Relaxed structures: In5AlP6

In In5AlP6 at 6 GPa, every P atom was replaced by As or Sb. Each began in the structure of In5AlP6, and the atoms and the lattice relaxed at 6 GPa within its symmetry.

In5AlP6 (P-4m2), at 6 GPa, relaxed in r2SCAN (VASP):
{"group": "P-4m2", "cell": {"a": 4.026, "c": 17.066}, "sites": [["Al", "1d", 0, 0, 0.5], ["In", "1b", 0.5, 0.5, 0], ["In", "2e", 0, 0, 0.1712], ["In", "2f", 0.5, 0.5, 0.3424], ["P", "2g", 0, 0.5, 0.0856], ["P", "2g", 0, 0.5, 0.429], ["P", "2g", 0, 0.5, 0.7432]]}

In5AlAs6 (P-4m2), at 6 GPa, relaxed in r2SCAN (VASP):
{"group": "P-4m2", "cell": {"a": 4.154, "c": 17.592}, "sites": [["Al", "1d", 0, 0, 0.5], ["As", "2g", 0, 0.5, 0.0855], ["As", "2g", 0, 0.5, 0.4285], ["As", "2g", 0, 0.5, 0.7434], ["In", "1b", 0.5, 0.5, 0], ["In", "2e", 0, 0, 0.1711], ["In", "2f", 0.5, 0.5, 0.3421]]}

In5AlAs6 (P-4m2), at 6 GPa, relaxed in PBEsol (VASP):
{"group": "P-4m2", "cell": {"a": 4.146, "c": 17.487}, "sites": [["Al", "1d", 0, 0, 0.5], ["As", "2g", 0, 0.5, 0.0855], ["As", "2g", 0, 0.5, 0.4283], ["As", "2g", 0, 0.5, 0.7435], ["In", "1b", 0.5, 0.5, 0], ["In", "2e", 0, 0, 0.171], ["In", "2f", 0.5, 0.5, 0.3419]]}

In5AlSb6 (P-4m2), at 6 GPa, relaxed in r2SCAN (VASP):
{"group": "P-4m2", "cell": {"a": 4.44, "c": 18.778}, "sites": [["Al", "1d", 0, 0, 0.5], ["In", "1b", 0.5, 0.5, 0], ["In", "2e", 0, 0, 0.1701], ["In", "2f", 0.5, 0.5, 0.3402], ["Sb", "2g", 0, 0.5, 0.0851], ["Sb", "2g", 0, 0.5, 0.426], ["Sb", "2g", 0, 0.5, 0.7448]]}

In5AlSb6 (P-4m2), at 6 GPa, relaxed in PBEsol (VASP):
{"group": "P-4m2", "cell": {"a": 4.421, "c": 18.617}, "sites": [["Al", "1d", 0, 0, 0.5], ["In", "1b", 0.5, 0.5, 0], ["In", "2e", 0, 0, 0.1701], ["In", "2f", 0.5, 0.5, 0.3402], ["Sb", "2g", 0, 0.5, 0.0851], ["Sb", "2g", 0, 0.5, 0.4259], ["Sb", "2g", 0, 0.5, 0.7449]]}
